Relaxed structures: AgInO2

Biaxial strain was applied to AgInO2 in the (11-20) plane. Positive strain is tensile. The atoms and the rest of the lattice relaxed, so that the only stress is the imposed one.

AgInO2 (R-3m), relaxed in GAM (VASP):
{"group": "R-3m", "cell": {"a": 3.374, "c": 19.374}, "sites": [["Ag", "3a", 0, 0, 0], ["In", "3b", 0, 0, 0.5], ["O", "6c", 0, 0, 0.1111]]}

AgInO2 (R-3m), -1% biaxial strain in the (11-20) plane, relaxed in HSE06 (VASP):
{"group": "C2/m", "cell": {"a": 5.659, "b": 3.329, "c": 6.517, "beta": 106.82}, "sites": [["Ag", "2a", 0, 0, 0], ["In", "2d", 0, 0.5, 0.5], ["O", "4i", 0.1095, 0, 0.3311]]}

AgInO2 (R-3m), -1% biaxial strain in the (11-20) plane, relaxed in PBEsol (VASP):
{"group": "C2/m", "cell": {"a": 5.634, "b": 3.318, "c": 6.487, "beta": 106.83}, "sites": [["Ag", "2a", 0, 0, 0], ["In", "2d", 0, 0.5, 0.5], ["O", "4i", 0.1083, 0, 0.329]]}

AgInO2 (R-3m), -1% biaxial strain in the (11-20) plane, relaxed in r2SCAN (VASP):
{"group": "C2/m", "cell": {"a": 5.642, "b": 3.321, "c": 6.533, "beta": 106.73}, "sites": [["Ag", "2a", 0, 0, 0], ["In", "2d", 0, 0.5, 0.5], ["O", "4i", 0.1088, 0, 0.33]]}

AgInO2 (R-3m), -1% biaxial strain in the (11-20) plane, relaxed in GAM (VASP):
{"group": "C2/m", "cell": {"a": 5.785, "b": 3.4, "c": 6.678, "beta": 106.78}, "sites": [["Ag", "2a", 0, 0, 0], ["In", "2d", 0, 0.5, 0.5], ["O", "4i", 0.1107, 0, 0.3335]]}

AgInO2 (R-3m), -2% biaxial strain in the (11-20) plane, relaxed in HSE06 (VASP):
{"group": "C2/m", "cell": {"a": 5.602, "b": 3.361, "c": 6.451, "beta": 106.82}, "sites": [["Ag", "2a", 0, 0, 0], ["In", "2d", 0, 0.5, 0.5], ["O", "4i", 0.1085, 0, 0.3317]]}

AgInO2 (R-3m), -2% biaxial strain in the (11-20) plane, relaxed in PBEsol (VASP):
{"group": "C2/m", "cell": {"a": 5.577, "b": 3.354, "c": 6.422, "beta": 106.83}, "sites": [["Ag", "2a", 0, 0, 0], ["In", "2d", 0, 0.5, 0.5], ["O", "4i", 0.107, 0, 0.3298]]}

AgInO2 (R-3m), -2% biaxial strain in the (11-20) plane, relaxed in r2SCAN (VASP):
{"group": "C2/m", "cell": {"a": 5.585, "b": 3.355, "c": 6.467, "beta": 106.73}, "sites": [["Ag", "2a", 0, 0, 0], ["In", "2d", 0, 0.5, 0.5], ["O", "4i", 0.1076, 0, 0.3307]]}

AgInO2 (R-3m), -2% biaxial strain in the (11-20) plane, relaxed in GAM (VASP):
{"group": "C2/m", "cell": {"a": 5.726, "b": 3.429, "c": 6.61, "beta": 106.78}, "sites": [["Ag", "2a", 0, 0, 0], ["In", "2d", 0, 0.5, 0.5], ["O", "4i", 0.11, 0, 0.334]]}

AgInO2 (R-3m), -3% biaxial strain in the (11-20) plane, relaxed in HSE06 (VASP):
{"group": "C2/m", "cell": {"a": 5.545, "b": 3.396, "c": 6.385, "beta": 106.82}, "sites": [["Ag", "2a", 0, 0, 0], ["In", "2d", 0, 0.5, 0.5], ["O", "4i", 0.1073, 0, 0.3324]]}

AgInO2 (R-3m), -3% biaxial strain in the (11-20) plane, relaxed in PBEsol (VASP):
{"group": "C2/m", "cell": {"a": 5.52, "b": 3.392, "c": 6.356, "beta": 106.83}, "sites": [["Ag", "2a", 0, 0, 0], ["In", "2d", 0, 0.5, 0.5], ["O", "4i", 0.1055, 0, 0.3308]]}

AgInO2 (R-3m), -3% biaxial strain in the (11-20) plane, relaxed in r2SCAN (VASP):
{"group": "C2/m", "cell": {"a": 5.528, "b": 3.391, "c": 6.401, "beta": 106.73}, "sites": [["Ag", "2a", 0, 0, 0], ["In", "2d", 0, 0.5, 0.5], ["O", "4i", 0.1062, 0, 0.3315]]}

AgInO2 (R-3m), -3% biaxial strain in the (11-20) plane, relaxed in GAM (VASP):
{"group": "C2/m", "cell": {"a": 5.668, "b": 3.461, "c": 6.543, "beta": 106.78}, "sites": [["Ag", "2a", 0, 0, 0], ["In", "2d", 0, 0.5, 0.5], ["O", "4i", 0.1092, 0, 0.3345]]}

AgInO2 (R-3m), -3% biaxial strain in the (11-20) plane, other dimensions held, relaxed in HSE06 (VASP):
{"group": "C2/m", "cell": {"a": 5.545, "b": 3.3, "c": 6.385, "beta": 106.82}, "sites": [["Ag", "2a", 0, 0, 0], ["In", "2d", 0, 0.5, 0.5], ["O", "4i", 0.1079, 0, 0.3305]]}

AgInO2 (R-3m), -3% biaxial strain in the (11-20) plane, other dimensions held, relaxed in PBEsol (VASP):
{"group": "C2/m", "cell": {"a": 5.52, "b": 3.286, "c": 6.356, "beta": 106.83}, "sites": [["Ag", "2a", 0, 0, 0], ["In", "2d", 0, 0.5, 0.5], ["O", "4i", 0.1067, 0, 0.3287]]}

AgInO2 (R-3m), -3% biaxial strain in the (11-20) plane, other dimensions held, relaxed in r2SCAN (VASP):
{"group": "C2/m", "cell": {"a": 5.528, "b": 3.29, "c": 6.401, "beta": 106.73}, "sites": [["Ag", "2a", 0, 0, 0], ["In", "2d", 0, 0.5, 0.5], ["O", "4i", 0.1072, 0, 0.3295]]}

AgInO2 (R-3m), -3% biaxial strain in the (11-20) plane, other dimensions held, relaxed in GAM (VASP):
{"group": "C2/m", "cell": {"a": 5.668, "b": 3.374, "c": 6.543, "beta": 106.78}, "sites": [["Ag", "2a", 0, 0, 0], ["In", "2d", 0, 0.5, 0.5], ["O", "4i", 0.1094, 0, 0.3329]]}
